Relaxed structures: HfTaC2

One point defect at a time was put into HfTaC2: C vacancy; Hf vacancy; Hf-on-Ta antisite. The perfect cell has 28 atoms. Its lattice was held, and the atoms relaxed.

A neutral Hf-on-Ta antisite in HfTaC2 (R-3m), 28-atom cell, relaxed in PBEsol (VASP):
{"group": "R-3", "cell": {"a": 8.438, "c": 15.691}, "sites": [["C", "6c", 0, 0, 0.2529], ["C", "18f", 0.0475, 0.8098, 0.4138], ["C", "18f", 0.0489, 0.8068, 0.9189], ["Hf", "3a", 0, 0, 0], ["Hf", "3b", 0, 0, 0.5], ["Hf", "18f", 0.049, 0.8109, 0.1664], ["Ta", "18f", 0.0472, 0.8096, 0.6669]]}
